Relaxed structures: C4H10O

In C4H10O, every O atom was replaced by S or Se. Each began in the structure of C4H10O, and the atoms and the lattice relaxed within its symmetry.

C4H10O (P1), relaxed in LDA (VASP):
30
Lattice="4.7774 0.0279 0.0582 1.0332 5.146 -0.0891 2.1852 1.0974 8.027" pbc="T T T"
O 1.135 5.029 0.149
H 3.924 0.252 0.162
H 4.178 3.136 0.723
H 1.927 3.311 0.94
C 1.212 4.112 1.225
C 4.667 3.523 1.642
H 2.978 1.391 2.14
H 3.984 4.295 2.052
H 1.639 4.615 2.125
H 5.486 1.619 2.17
C 4.828 2.388 2.624
C 3.512 1.778 3.029
H 2.853 2.528 3.506
H 5.369 2.751 3.524
H 3.647 0.948 3.745
H 1.244 0.724 4.3
H 4.077 4.153 4.455
H 6.319 4.293 4.503
C 6.947 5.065 4.987
C 3.505 4.482 5.347
H 4.106 5.283 5.822
H 2.826 2.491 5.865
H 5.308 2.452 5.933
H 6.387 5.437 5.867
C 3.385 3.336 6.322
C 4.731 2.868 6.79
H 2.794 3.67 7.198
H 5.311 3.743 7.16
O 4.665 1.903 7.825
H 3.703 1.564 7.951

C4H10O (P1), relaxed in r2SCAN+D3(BJ) (VASP):
30
Lattice="4.9547 0.0192 0.0516 1.061 5.2994 -0.0472 2.2495 1.1988 8.2701" pbc="T T T"
H 4.101 0.215 0.197
O 1.124 5.143 0.19
H 4.352 3.237 0.794
H 1.915 3.454 1.016
C 1.201 4.236 1.295
C 4.824 3.628 1.703
H 4.147 4.392 2.103
H 3.143 1.473 2.238
H 1.611 4.756 2.173
H 5.642 1.73 2.26
C 4.992 2.492 2.703
C 3.667 1.87 3.111
H 3.013 2.613 3.577
H 5.519 2.862 3.591
H 3.811 1.058 3.826
H 1.322 0.733 4.474
H 4.18 4.325 4.676
H 6.61 4.461 4.706
C 7.225 5.227 5.186
C 3.618 4.65 5.557
H 4.206 5.444 6.03
H 2.941 2.66 6.083
H 6.673 5.596 6.055
H 5.405 2.575 6.165
C 3.491 3.492 6.539
C 4.849 3.015 7.004
H 2.912 3.82 7.407
H 5.432 3.872 7.362
O 4.782 2.063 8.073
H 3.86 1.721 8.165

C4H10S (P1), relaxed in LDA (VASP):
30
Lattice="4.7367 -0.4821 -0.5305 0.4633 5.3751 -0.7027 1.0649 0.2432 9.1759" pbc="T T T"
S 5.041 4.203 -0.389
H 4.079 4.976 0.177
H 3.399 2.23 0.858
H 1.178 2.761 1.132
C 0.598 3.605 1.557
C 4.059 2.63 1.655
H 3.507 3.488 2.094
H 2.372 0.562 2.342
H 4.902 0.759 2.269
H 1.245 4.118 2.295
C 4.269 1.56 2.702
C 2.962 0.98 3.185
H 4.845 1.968 3.56
H 2.326 1.755 3.653
H 3.112 0.177 3.928
H 5.016 3.917 4.12
H 2.666 3.699 4.176
H 0.811 0.42 4.859
C 1.143 5.027 4.94
C 2.387 4.194 5.131
H 5.59 5.06 5.349
H 3.244 4.847 5.393
H 3.827 1.807 5.696
H 1.419 2.441 5.943
C 2.215 3.163 6.224
C 3.479 2.416 6.553
H 4.293 3.122 6.816
H 1.848 3.667 7.142
H 2.105 0.838 7.719
S 3.315 1.377 8.019

C4H10S (P1), relaxed in r2SCAN+D3(BJ) (VASP):
30
Lattice="4.8983 -0.4902 -0.5415 0.4732 5.3525 -0.6737 1.1651 0.3665 9.8331" pbc="T T T"
S 5.349 4.093 -0.256
H 4.399 4.91 0.218
H 3.612 2.149 1.001
H 1.228 2.697 1.422
C 4.211 2.59 1.804
C 0.637 3.55 1.768
H 3.645 3.455 2.17
H 1.229 4.085 2.518
H 2.5 0.553 2.586
H 5.018 0.754 2.566
C 4.386 1.573 2.926
C 3.053 1.018 3.409
H 2.418 1.81 3.813
H 4.927 2.028 3.765
H 3.191 0.271 4.192
H 5.241 3.964 4.612
H 2.713 3.755 4.667
H 0.828 0.475 5.272
C 1.19 5.097 5.402
C 2.461 4.282 5.596
H 3.302 4.953 5.801
H 5.824 5.145 5.777
H 3.943 1.938 6.196
H 1.55 2.553 6.516
C 2.333 3.287 6.744
C 3.634 2.562 7.041
H 4.436 3.28 7.237
H 2.008 3.813 7.647
H 2.397 0.952 8.312
S 3.57 1.556 8.553

C4H10S (P1), relaxed in HSE06+D3(BJ) (our DFT code):
30
Lattice="4.9646 -0.4846 -0.546 0.517 5.6214 -0.6405 1.1644 0.4338 9.7054" pbc="T T T"
S 5.321 4.351 -0.276
H 4.384 5.156 0.244
H 3.641 2.354 0.966
C 5.554 3.282 1.166
H 1.184 2.936 1.326
C 4.258 2.776 1.762
H 3.694 3.621 2.17
H 5.097 0.929 2.436
H 2.588 0.701 2.544
H 1.192 4.287 2.458
C 4.473 1.729 2.842
C 3.169 1.15 3.355
H 5.038 2.161 3.674
H 2.542 1.92 3.807
H 3.342 0.381 4.108
H 5.431 4.212 4.498
H 2.845 3.989 4.652
H 0.945 0.446 5.205
C 1.307 5.323 5.345
C 2.555 4.494 5.579
H 5.969 5.362 5.711
H 3.389 5.152 5.837
H 3.994 2.134 6.18
H 1.597 2.754 6.41
C 2.373 3.474 6.691
C 3.649 2.732 7.026
H 4.445 3.435 7.281
H 2.01 3.976 7.589
H 2.337 1.105 8.189
S 3.508 1.682 8.493

C4H10Se (P1), relaxed in LDA (VASP):
30
Lattice="4.773 -0.5368 -0.5048 0.4682 4.9014 -0.7395 1.0894 0.0506 10.2996" pbc="T T T"
Se 0.521 3.993 0.187
H 4.316 4.429 0.251
H 3.444 1.662 1.186
H 1.182 2.031 1.508
C 0.668 2.954 1.838
C 4.111 2.105 1.956
H 3.607 3.042 2.272
H 1.338 3.491 2.536
H 2.285 0.227 2.823
H 4.809 0.271 2.825
C 4.216 1.157 3.131
C 2.862 0.721 3.633
H 4.797 1.633 3.949
H 2.256 1.584 3.967
H 2.941 0.019 4.482
H 2.639 3.258 4.921
H 4.999 3.329 4.915
C 5.834 4.03 5.102
H 0.648 0.355 5.486
C 2.359 3.832 5.829
H 3.182 4.56 5.985
H 3.987 1.628 6.553
H 5.088 -0.285 6.742
H 1.535 2.115 6.846
C 2.291 2.906 7.024
C 3.617 2.287 7.362
H 4.383 3.063 7.553
H 1.921 3.471 7.903
H 2.323 0.554 8.708
Se 3.589 1.273 9.035

C4H10Se (P1), relaxed in r2SCAN+D3(BJ) (VASP):
30
Lattice="4.901 -0.5357 -0.5105 0.5247 5.2403 -0.7 1.1268 0.1615 10.3733" pbc="T T T"
Se 5.393 3.807 -0.222
H 4.404 4.737 0.341
H 3.589 1.912 1.247
H 1.202 2.382 1.592
C 0.658 3.267 1.93
C 4.222 2.352 2.023
H 3.7 3.253 2.368
H 1.286 3.812 2.639
H 4.971 0.516 2.844
H 2.457 0.382 2.87
C 4.365 1.365 3.178
C 3.017 0.865 3.678
H 2.4 1.688 4.048
H 4.922 1.83 4.001
H 3.135 0.145 4.489
H 5.26 3.696 4.94
H 2.747 3.554 4.983
H 0.771 0.35 5.526
C 1.199 4.897 5.663
C 2.482 4.112 5.889
H 3.31 4.805 6.071
H 4.025 1.832 6.587
H 5.309 -0.302 6.745
H 1.606 2.398 6.868
C 2.371 3.156 7.074
C 3.689 2.482 7.399
H 4.469 3.22 7.598
H 2.023 3.708 7.952
H 2.372 0.75 8.733
Se 3.633 1.429 9.061

C4H10Se (P1), relaxed in HSE06+D3(BJ) (our DFT code):
30
Lattice="4.9781 -0.5285 -0.5021 0.5447 5.2671 -0.6744 1.1959 0.2444 10.5997" pbc="T T T"
Se 5.453 3.824 -0.193
H 4.467 4.752 0.371
H 3.681 1.888 1.271
H 1.201 2.401 1.594
C 0.649 3.278 1.933
C 4.301 2.357 2.039
H 3.76 3.253 2.358
H 1.273 3.823 2.642
H 5.06 0.552 2.902
H 2.551 0.413 2.964
C 4.456 1.407 3.215
C 3.122 0.919 3.747
H 5.019 1.897 4.016
H 2.51 1.749 4.103
H 3.252 0.223 4.575
H 5.442 3.75 5.127
H 2.858 3.622 5.228
H 0.854 0.367 5.678
C 1.29 4.956 5.85
C 2.572 4.192 6.117
H 3.388 4.897 6.298
H 5.432 -0.25 6.895
H 4.13 1.961 6.864
H 1.702 2.49 7.106
C 2.454 3.258 7.311
C 3.768 2.603 7.667
H 4.535 3.349 7.88
H 2.087 3.817 8.176
H 2.46 0.845 8.968
Se 3.697 1.552 9.314
